Relaxed structures: LiBa2RuO6

Films of LiBa2RuO6 with (110) faces were cut to different thicknesses. Each has the bulk's composition, and bare surfaces. The in-plane lattice was held at the bulk's, and all atoms relaxed.

The (110) surface of LiBa2RuO6 (Fm-3m), 5.6 Å film, spin-polarized, relaxed in r2SCAN:
20
Lattice="5.7002 0 0 0 8.0613 0 0 0 18.484" pbc="T T F"
O 1.424 0 6.688
O 4.276 0 6.688
Ru 2.85 0 7.716
O 2.85 1.922 7.809
O 2.85 6.139 7.809
Ba 0 1.951 7.968
Ba 0 6.111 7.968
Li 2.85 4.031 8.129
O 1.302 4.031 9.216
O 4.399 4.031 9.216
O 1.549 0 9.268
O 4.152 0 9.268
Li 0 0 10.355
Ba 2.85 2.08 10.516
Ba 2.85 5.981 10.516
O 0 2.108 10.675
O 0 5.953 10.675
Ru 0 4.031 10.768
O 1.426 4.031 11.796
O 4.274 4.031 11.796

The (110) surface of LiBa2RuO6 (Fm-3m), 5.6 Å film, spin-polarized, relaxed in PBEsol:
20
Lattice="5.6437 0 0 0 7.9814 0 0 0 18.484" pbc="T T F"
O 1.399 0 6.697
O 4.244 0 6.697
Ru 2.822 0 7.739
O 2.822 1.921 7.826
O 2.822 6.061 7.826
Ba 0 1.918 7.99
Ba 0 6.063 7.99
Li 2.822 3.991 8.098
O 1.289 3.991 9.205
O 4.355 3.991 9.205
O 1.533 0 9.279
O 4.11 0 9.279
Li 0 0 10.386
Ba 2.822 2.073 10.495
Ba 2.822 5.909 10.495
O 0 2.07 10.658
Ru 0 3.991 10.745
O 0 5.911 10.658
O 1.422 3.991 11.787
O 4.221 3.991 11.787

The (110) surface of LiBa2RuO6 (Fm-3m), 8.5 Å film, spin-polarized, relaxed in r2SCAN:
30
Lattice="5.7002 0 0 0 8.0613 0 0 0 21.3058" pbc="T T F"
O 1.444 0 6.565
O 4.256 0 6.565
Ru 2.85 0 7.637
O 2.85 1.903 7.746
O 2.85 6.158 7.746
Ba 0 1.893 7.947
Ba 0 6.168 7.947
Li 2.85 4.031 8.209
O 1.531 0 9.128
O 4.169 0 9.128
O 1.32 4.031 9.266
O 4.38 4.031 9.266
Li 0 0 10.653
Ba 2.85 1.909 10.653
O 0 2.135 10.653
Ru 0 4.031 10.653
O 0 5.927 10.653
Ba 2.85 6.152 10.653
O 1.32 4.031 12.04
O 4.38 4.031 12.04
O 1.531 0 12.178
O 4.169 0 12.178
Li 2.85 4.031 13.096
Ba 0 1.893 13.359
Ba 0 6.168 13.359
O 2.85 1.903 13.559
O 2.85 6.158 13.559
Ru 2.85 0 13.669
O 1.444 0 14.74
O 4.256 0 14.74

The (110) surface of LiBa2RuO6 (Fm-3m), 8.5 Å film, spin-polarized, relaxed in PBEsol (doubtful):
30
Lattice="5.6437 0 0 0 7.9814 0 0 0 21.3058" pbc="T T F"
O 1.416 0 6.596
O 4.228 0 6.596
Ru 2.822 0 7.678
O 2.822 1.904 7.781
O 2.822 6.078 7.781
Ba 0 1.863 7.976
Ba 0 6.118 7.976
Li 2.822 3.991 8.193
O 1.51 0 9.158
O 4.134 0 9.158
O 1.308 3.991 9.274
O 4.336 3.991 9.274
Li 0 0 10.653
Ba 2.822 1.887 10.653
O 0 2.093 10.653
Ru 0 3.991 10.653
O 0 5.889 10.653
Ba 2.822 6.095 10.653
O 1.308 3.991 12.031
O 4.336 3.991 12.031
O 1.51 0 12.148
O 4.134 0 12.148
Li 2.822 3.991 13.112
Ba 0 1.863 13.33
Ba 0 6.118 13.33
O 2.822 1.904 13.525
O 2.822 6.078 13.525
Ru 2.822 0 13.628
O 1.416 0 14.71
O 4.228 0 14.71

The (110) surface of LiBa2RuO6 (Fm-3m), 11.3 Å film, spin-polarized, relaxed in r2SCAN:
40
Lattice="5.7002 0 0 0 8.0613 0 0 0 24.1276" pbc="T T F"
O 1.444 0 6.581
O 4.256 0 6.581
Ru 2.85 0 7.655
O 2.85 1.905 7.75
O 2.85 6.156 7.75
Ba 0 1.888 7.934
Ba 0 6.173 7.934
Li 2.85 4.031 8.151
O 1.54 0 9.149
O 4.16 0 9.149
O 1.31 4.031 9.207
O 4.39 4.031 9.207
Ba 2.85 1.959 10.624
O 0 2.137 10.618
Ru 0 4.031 10.62
O 0 5.924 10.618
Ba 2.85 6.102 10.624
Li 0 0 10.704
O 1.356 4.031 11.91
O 4.344 4.031 11.91
O 1.494 0 12.218
O 4.206 0 12.218
Li 2.85 4.031 13.423
Ru 2.85 0 13.508
O 2.85 1.894 13.51
Ba 0 2.071 13.504
Ba 0 5.99 13.504
O 2.85 6.168 13.51
O 1.54 0 14.921
O 4.16 0 14.921
O 1.31 4.031 14.978
O 4.39 4.031 14.978
Li 0 0 15.977
Ba 2.85 2.142 16.194
Ba 2.85 5.919 16.194
O 0 2.126 16.377
O 0 5.936 16.377
Ru 0 4.031 16.472
O 1.406 4.031 17.547
O 4.294 4.031 17.547

The (110) surface of LiBa2RuO6 (Fm-3m), 11.3 Å film, spin-polarized, relaxed in PBEsol (doubtful):
40
Lattice="5.6437 0 0 0 7.9814 0 0 0 24.1276" pbc="T T F"
O 1.419 0 6.625
O 4.225 0 6.625
Ru 2.822 0 7.715
O 2.822 1.904 7.803
O 2.822 6.077 7.803
Ba 0 1.859 7.975
Ba 0 6.122 7.975
Li 2.822 3.991 8.151
O 1.516 0 9.197
O 4.128 0 9.197
O 1.298 3.991 9.223
O 4.346 3.991 9.223
Ba 2.822 1.941 10.638
O 0 2.099 10.633
Ru 0 3.991 10.63
O 0 5.882 10.633
Ba 2.822 6.041 10.638
Li 0 0 10.714
O 1.35 3.991 11.919
O 4.294 3.991 11.919
O 1.472 0 12.208
O 4.172 0 12.208
Li 2.822 3.991 13.414
Ru 2.822 0 13.497
O 2.822 1.891 13.495
Ba 0 2.05 13.49
Ba 0 5.932 13.49
O 2.822 6.09 13.495
O 1.524 0 14.904
O 4.12 0 14.904
O 1.306 3.991 14.93
O 4.338 3.991 14.93
Li 0 0 15.976
Ba 2.822 2.132 16.153
Ba 2.822 5.85 16.153
O 0 2.087 16.325
O 0 5.895 16.325
Ru 0 3.991 16.412
O 1.403 3.991 17.503
O 4.241 3.991 17.503
